Relaxed structures: Nb4Al

A uniaxial stress strained Nb4Al along [001]. Positive strain is tensile. Indices refer to the conventional cell of the ordered crystal (Fmmm). On the cubic axes of the simpler crystal in which Al and Nb aren't told apart, [001] is of the type <110>. The atoms and the rest of the lattice relaxed, so that the only stress is the imposed one.

Nb4Al (Fmmm), relaxed in r2SCAN (VASP):
{"group": "Fmmm", "cell": {"a": 3.405, "b": 4.439, "c": 23.181}, "sites": [["Al", "4a", 0, 0, 0], ["Nb", "8i", 0, 0, 0.199], ["Nb", "8i", 0, 0, 0.4046]]}

Nb4Al (Fmmm), relaxed in PBEsol (Quantum ESPRESSO):
{"group": "Fmmm", "cell": {"a": 3.367, "b": 4.437, "c": 22.901}, "sites": [["Al", "4a", 0, 0, 0], ["Nb", "8i", 0, 0, 0.1993], ["Nb", "8i", 0, 0, 0.4037]]}

Nb4Al (Fmmm), -1.5% uniaxial strain along [001], relaxed in r2SCAN (VASP):
{"group": "Fmmm", "cell": {"a": 3.423, "b": 4.456, "c": 22.839}, "sites": [["Al", "4a", 0, 0, 0], ["Nb", "8i", 0, 0, 0.199], ["Nb", "8i", 0, 0, 0.4046]]}

Nb4Al (Fmmm), -1.5% uniaxial strain along [001], relaxed in PBEsol (Quantum ESPRESSO):
{"group": "Fmmm", "cell": {"a": 3.383, "b": 4.462, "c": 22.557}, "sites": [["Al", "4a", 0, 0, 0], ["Nb", "8i", 0, 0, 0.1991], ["Nb", "8i", 0, 0, 0.4036]]}

Nb4Al (Fmmm), -0.75% uniaxial strain along [001], relaxed in r2SCAN (VASP):
{"group": "Fmmm", "cell": {"a": 3.414, "b": 4.446, "c": 23.013}, "sites": [["Al", "4a", 0, 0, 0], ["Nb", "8i", 0, 0, 0.199], ["Nb", "8i", 0, 0, 0.4046]]}

Nb4Al (Fmmm), -0.75% uniaxial strain along [001], relaxed in PBEsol (Quantum ESPRESSO):
{"group": "Fmmm", "cell": {"a": 3.376, "b": 4.448, "c": 22.729}, "sites": [["Al", "4a", 0, 0, 0], ["Nb", "8i", 0, 0, 0.1992], ["Nb", "8i", 0, 0, 0.4037]]}

Nb4Al (Fmmm), +0.75% uniaxial strain along [001], relaxed in r2SCAN (VASP):
{"group": "Fmmm", "cell": {"a": 3.396, "b": 4.431, "c": 23.361}, "sites": [["Al", "4a", 0, 0, 0], ["Nb", "8i", 0, 0, 0.1989], ["Nb", "8i", 0, 0, 0.4046]]}

Nb4Al (Fmmm), +0.75% uniaxial strain along [001], relaxed in PBEsol (Quantum ESPRESSO):
{"group": "Fmmm", "cell": {"a": 3.358, "b": 4.43, "c": 23.072}, "sites": [["Al", "4a", 0, 0, 0], ["Nb", "8i", 0, 0, 0.1993], ["Nb", "8i", 0, 0, 0.4037]]}

Nb4Al (Fmmm), +1.5% uniaxial strain along [001], relaxed in r2SCAN (VASP):
{"group": "Fmmm", "cell": {"a": 3.386, "b": 4.427, "c": 23.535}, "sites": [["Al", "4a", 0, 0, 0], ["Nb", "8i", 0, 0, 0.1989], ["Nb", "8i", 0, 0, 0.4046]]}

Nb4Al (Fmmm), +1.5% uniaxial strain along [001], relaxed in PBEsol (Quantum ESPRESSO):
{"group": "Fmmm", "cell": {"a": 3.348, "b": 4.424, "c": 23.244}, "sites": [["Al", "4a", 0, 0, 0], ["Nb", "8i", 0, 0, 0.1992], ["Nb", "8i", 0, 0, 0.4037]]}

Nb4Al (Fmmm), +1.5% uniaxial strain along [001], other dimensions held, relaxed in r2SCAN (VASP):
{"group": "Fmmm", "cell": {"a": 3.405, "b": 4.438, "c": 23.535}, "sites": [["Al", "4a", 0, 0, 0], ["Nb", "8i", 0, 0, 0.1989], ["Nb", "8i", 0, 0, 0.4046]]}

Nb4Al (Fmmm), +1.5% uniaxial strain along [001], other dimensions held, relaxed in PBEsol (Quantum ESPRESSO):
{"group": "Fmmm", "cell": {"a": 3.367, "b": 4.437, "c": 23.244}, "sites": [["Al", "4a", 0, 0, 0], ["Nb", "8i", 0, 0, 0.1993], ["Nb", "8i", 0, 0, 0.4036]]}
